Relaxed structures: Sc4GaGeC2

Films of Sc4GaGeC2 with (11-20) faces were cut to different thicknesses. Each has the bulk's composition, and bare surfaces. Indices refer to the conventional cell of the ordered crystal (P-6m2). The in-plane lattice was held at the bulk's, and all atoms relaxed.

Sc4GaGeC2 (P-6m2), relaxed in PBEsol:
{"group": "P-6m2", "cell": {"a": 3.273, "c": 14.25}, "sites": [["C", "2i", "2/3", "1/3", 0.2551], ["Ga", "1a", 0, 0, 0], ["Ge", "1d", "1/3", "2/3", 0.5], ["Sc", "2g", 0, 0, 0.3413], ["Sc", "2h", "1/3", "2/3", 0.1687]]}

The (11-20) surface of Sc4GaGeC2 (P-6m2), 4.9 Å film, relaxed in r2SCAN:
24
Lattice="14.3224 0 0 0 5.7293 0 0 0 16.2728" pbc="T T F"
Sc 2.326 0.748 6.573
Sc 11.997 0.748 6.573
Sc 4.827 3.038 6.573
Sc 9.495 3.038 6.573
C 3.605 4.784 6.626
C 10.717 4.784 6.626
Ge 7.161 1.484 6.832
Ga 0 2.429 6.868
Sc 4.914 0.073 8.136
Sc 9.408 0.073 8.136
C 3.612 1.923 8.136
C 10.711 1.923 8.136
Ge 7.161 3.748 8.136
Sc 2.347 3.794 8.136
Sc 11.975 3.794 8.136
Ga 0 5.592 8.136
Ge 7.161 1.484 9.441
Ga 0 2.429 9.405
C 3.605 4.784 9.647
C 10.717 4.784 9.647
Sc 2.326 0.748 9.7
Sc 11.997 0.748 9.7
Sc 4.827 3.038 9.7
Sc 9.495 3.038 9.7

The (11-20) surface of Sc4GaGeC2 (P-6m2), 4.9 Å film, relaxed in PBEsol:
24
Lattice="14.25 0 0 0 5.6685 0 0 0 16.2728" pbc="T T F"
Sc 2.318 0.759 6.586
Sc 11.932 0.759 6.586
Sc 4.808 2.989 6.586
Sc 9.442 2.989 6.586
C 3.588 4.731 6.64
C 10.662 4.731 6.64
Ge 7.125 1.429 6.841
Ga 0 2.447 6.866
Sc 4.888 0.059 8.136
Sc 9.362 0.059 8.136
C 3.593 1.899 8.136
C 10.657 1.899 8.136
Ge 7.125 3.723 8.136
Sc 2.34 3.761 8.136
Sc 11.91 3.761 8.136
Ga 0 5.522 8.136
Ge 7.125 1.429 9.431
Ga 0 2.447 9.407
C 3.588 4.731 9.633
C 10.662 4.731 9.633
Sc 2.318 0.759 9.687
Sc 11.932 0.759 9.687
Sc 4.808 2.989 9.687
Sc 9.442 2.989 9.687

The (11-20) surface of Sc4GaGeC2 (P-6m2), 6.5 Å film, relaxed in r2SCAN:
32
Lattice="14.3224 0 0 0 5.7293 0 0 0 17.9092" pbc="T T F"
Sc 2.384 0.766 6.55
Sc 11.939 0.766 6.55
Sc 4.86 3.033 6.589
Sc 9.463 3.033 6.589
C 3.612 4.778 6.718
C 10.71 4.778 6.718
Ga 0 2.288 7.172
Ge 7.161 1.553 7.31
C 3.618 1.905 7.95
C 10.705 1.905 7.95
Ge 7.161 3.992 7.985
Sc 4.916 0.052 8.122
Sc 9.406 0.052 8.122
Ga 0 5.569 8.136
Sc 2.365 3.771 8.172
Sc 11.958 3.771 8.172
Sc 2.365 0.907 9.737
Sc 11.958 0.907 9.737
Ga 0 2.704 9.773
Sc 4.916 2.916 9.787
Sc 9.406 2.916 9.787
Ge 7.161 1.128 9.924
C 3.618 4.77 9.96
C 10.705 4.77 9.96
Ge 7.161 4.418 10.6
Ga 0 5.153 10.737
C 3.612 1.914 11.191
C 10.71 1.914 11.191
Sc 4.86 0.169 11.32
Sc 9.463 0.169 11.32
Sc 2.384 3.631 11.359
Sc 11.939 3.631 11.359

The (11-20) surface of Sc4GaGeC2 (P-6m2), 6.5 Å film, relaxed in PBEsol:
32
Lattice="14.25 0 0 0 5.6685 0 0 0 17.9092" pbc="T T F"
Sc 2.413 0.791 6.56
Sc 11.837 0.791 6.56
Sc 4.856 3.01 6.599
Sc 9.394 3.01 6.599
C 3.607 4.741 6.734
C 10.643 4.741 6.734
Ge 7.125 1.531 7.318
Ga 0 2.24 7.546
Ga 0 5.35 7.782
C 3.619 1.895 7.964
C 10.631 1.895 7.964
Ge 7.125 3.973 7.961
Sc 4.913 0.051 8.15
Sc 9.337 0.051 8.15
Sc 2.381 3.75 8.205
Sc 11.869 3.75 8.205
Sc 2.381 0.916 9.705
Sc 11.869 0.916 9.705
Sc 4.913 2.885 9.759
Sc 9.337 2.885 9.759
Ge 7.125 1.139 9.948
C 3.619 4.729 9.945
C 10.631 4.729 9.945
Ga 0 2.516 10.127
Ga 0 5.074 10.363
Ge 7.125 4.365 10.591
C 3.607 1.907 11.175
C 10.643 1.907 11.175
Sc 4.856 0.176 11.311
Sc 9.394 0.176 11.311
Sc 2.413 3.625 11.349
Sc 11.837 3.625 11.349

The (11-20) surface of Sc4GaGeC2 (P-6m2), 8.2 Å film, relaxed in r2SCAN:
40
Lattice="14.3224 0 0 0 5.7293 0 0 0 19.5456" pbc="T T F"
Sc 2.355 0.761 6.595
Sc 11.967 0.761 6.595
Sc 4.875 3.023 6.55
Sc 9.448 3.023 6.55
C 3.649 4.8 6.607
C 10.674 4.8 6.607
Ge 7.161 1.487 6.884
Ga 0 2.147 7.525
C 3.612 1.926 8.007
C 10.71 1.926 8.007
Sc 4.914 0.056 8.09
Sc 9.408 0.056 8.09
Sc 2.4 3.831 8.095
Sc 11.922 3.831 8.095
Ge 7.161 3.72 8.279
Ga 0 5.491 8.328
Sc 2.331 0.972 9.773
Sc 11.992 0.972 9.773
Ge 7.161 1.244 9.773
Sc 4.807 2.903 9.773
Sc 9.515 2.903 9.773
Ga 0 3.144 9.773
C 3.62 4.807 9.773
C 10.702 4.807 9.773
Ga 0 5.491 11.218
Ge 7.161 3.72 11.267
Sc 4.914 0.056 11.456
Sc 9.408 0.056 11.456
C 3.612 1.926 11.539
C 10.71 1.926 11.539
Sc 2.4 3.831 11.45
Sc 11.922 3.831 11.45
Ga 0 2.147 12.021
Ge 7.161 1.487 12.662
C 3.649 4.8 12.938
C 10.674 4.8 12.938
Sc 2.355 0.761 12.951
Sc 11.967 0.761 12.951
Sc 4.875 3.023 12.995
Sc 9.448 3.023 12.995

The (11-20) surface of Sc4GaGeC2 (P-6m2), 8.2 Å film, relaxed in PBEsol:
40
Lattice="14.25 0 0 0 5.6685 0 0 0 19.5456" pbc="T T F"
Sc 2.359 0.764 6.606
Sc 11.891 0.764 6.606
Sc 4.86 2.989 6.583
Sc 9.39 2.989 6.583
C 3.63 4.742 6.634
C 10.62 4.742 6.634
Ge 7.125 1.456 7.004
Ga 0 2.149 7.488
C 3.593 1.902 8.019
C 10.657 1.902 8.019
Sc 4.881 0.043 8.123
Sc 9.369 0.043 8.123
Sc 2.388 3.792 8.122
Sc 11.862 3.792 8.122
Ge 7.125 3.769 8.321
Ga 0 5.447 8.345
Sc 2.336 0.975 9.773
Sc 11.914 0.975 9.773
Ge 7.125 1.124 9.773
Sc 4.808 2.851 9.773
Sc 9.442 2.851 9.773
Ga 0 3.069 9.773
C 3.597 4.754 9.773
C 10.653 4.754 9.773
Ge 7.125 3.769 11.224
Ga 0 5.447 11.201
Sc 4.881 0.043 11.423
Sc 9.369 0.043 11.423
Sc 2.388 3.792 11.423
Sc 11.862 3.792 11.423
C 3.593 1.902 11.527
C 10.657 1.902 11.527
Ga 0 2.149 12.058
Ge 7.125 1.456 12.541
Sc 2.359 0.764 12.939
Sc 11.891 0.764 12.939
C 3.63 4.742 12.912
C 10.62 4.742 12.912
Sc 4.86 2.989 12.963
Sc 9.39 2.989 12.963
